Computed properties of Cs2IrF6 (Fm-3m)

Cs2IrF6 was modelled from K2RuF6 (Fm-3m) by replacing K by Cs, then replacing Ru by Ir.

How was it computed?
Structure relaxed by r2SCAN in the program VASP. Relaxed separately: PBEsol (Quantum ESPRESSO) and the machine-learned potential SevenNet-0.

Computing times, on virtual CPUs of a shared Intel Xeon server
Method | k-points | One run
r2SCAN (VASP) | 6×6×6 | not given
r2SCAN (GPAW) | 6×6×6 | 1.9 min on 8 CPUs
PBEsol (Quantum ESPRESSO) | 6×6×6 | not given
mBEEF (VASP) | 6×6×6 | not given
LAK (VASP) | 6×6×6 | not given
SevenNet-0 | n/a | 1.1 s on 1 CPU
One run is the wall time to compute the 9-atom cell from scratch, at fixed geometry with those k-points, plus any analysis of its bands, orbitals and charges, which differs between methods.

r2SCAN tends to overstate a metal's moments. r2SCAN often misses the gap of magnetic compounds like this one. The density of states is a broadened average over interpolated bands, and can be 20% or more from the value at the Fermi level itself. Bulk Cs2IrF6 was computed with parallel spins. At its relaxed geometry under PBEsol, one antiparallel start ends within 15 meV per magnetic atom, so the true order is left open. That test may not hold for r2SCAN, which finds much larger moments.

Where are the atoms?
The crystal is cubic (Fm-3m). Its primitive cell in POSCAR format:
Cs2IrF6
1.0
0 4.5049 4.5049
4.5049 0 4.5049
4.5049 4.5049 0
F Cs Ir
6 2 1
Direct
0.7826 0.2174 0.2174
0.2174 0.7826 0.7826
0.2174 0.7826 0.2174
0.7826 0.2174 0.7826
0.2174 0.2174 0.7826
0.7826 0.7826 0.2174
0.25 0.25 0.25
0.75 0.75 0.75
0 0 0

What does the calculation predict?
Formation energy (eV/atom): r2SCAN gives −2.414, PBEsol gives −2.213, SevenNet-0 gives −2.206
Spin moment per atom (μB): r2SCAN gives 0.11, PBEsol gives 0.11
Volume per atom (Å³): r2SCAN gives 20.32, PBEsol gives 20.10, SevenNet-0 gives 21.45
Density of states at E_F (states/eV per atom): r2SCAN gives 0.91, PBEsol gives 0.91

It has no band gap in r2SCAN, and the states at the Fermi level are mainly Ir d and F p. The hybrid HSE06 in the program VASP has no result, as it failed a test of convergence.

What is known of its stability?
At 0 K, SevenNet-0 finds almost no stiffness against one strain.